Crystal record: Sb2O2S (C2/c)

This crystal was derived from Bi2O2S (C2/c) by replacing Bi by Sb.

Our DFT code relaxed the cell in PBEsol, with our DFT code's soft PAW datasets, plane waves to 420 eV, Gaussian smearing of 0.02 eV. That geometry also served for the hybrid HSE06 (VASP). A copy was also relaxed with the machine-learned potential SevenNet-l3i5.

Computing times, on virtual CPUs of a shared Intel Xeon server
Method | k-points | One run
PBEsol (our DFT code) | 5×5×5 | 92 s on 1 CPU
r2SCAN (our DFT code) | 5×5×5 | 2.2 min on 1 CPU
TASK (VASP) | 5×5×5 | not given
PBE0 (VASP) | 3×3×3 | not given
HSE06 (VASP) | 3×3×3 | not given
SevenNet-l3i5 | n/a | under 1 s on 1 CPU
One run is the wall time to compute the 10-atom cell from scratch, at fixed geometry with those k-points, plus any analysis of its bands, orbitals and charges, which differs between methods.

The cell's proportions changed by 25% as it relaxed. A machine-learned potential finds that this structure, once disturbed, distorts and gains at least 35 meV per atom. Spin-orbit coupling is left out of the properties listed below, though the crystal holds Sb. The formation energy's elemental references include the S8 molecule.

Band gap (eV): PBEsol gives 0.82, HSE06 gives 1.58
Formation energy (eV/atom): PBEsol gives −0.883, SevenNet-l3i5 gives −0.882
Volume per atom (Å³): PBEsol gives 18.57, SevenNet-l3i5 gives 21.21
Harmonic-mean electron mass (m_e): PBEsol gives 0.397

In PBEsol the gap is indirect; the valence edge is mainly S p and O p; the conduction edge is mainly Sb p. PBE0 typically makes a semiconductor's gap 0.5 eV too wide. The hybrid PBE0 in the program VASP disagrees on the band gap, giving 2.28 eV.

At 0 K, PBEsol finds it unstable, with imaginary vibration at the zone centre (down to 44i cm⁻¹).

data_Sb2O2S
_symmetry_space_group_name_H-M 'C2/c'
_symmetry_Int_Tables_number 15
_cell_length_a 10.135
_cell_length_b 6.03
_cell_length_c 6.607
_cell_angle_alpha 90
_cell_angle_beta 113.11
_cell_angle_gamma 90
loop_
_atom_site_label
_atom_site_fract_x
_atom_site_fract_y
_atom_site_fract_z
O1 0.095 0.1061 0.4515
S1 0 0.5689 0.25
Sb1 0.1125 0.2024 0.1291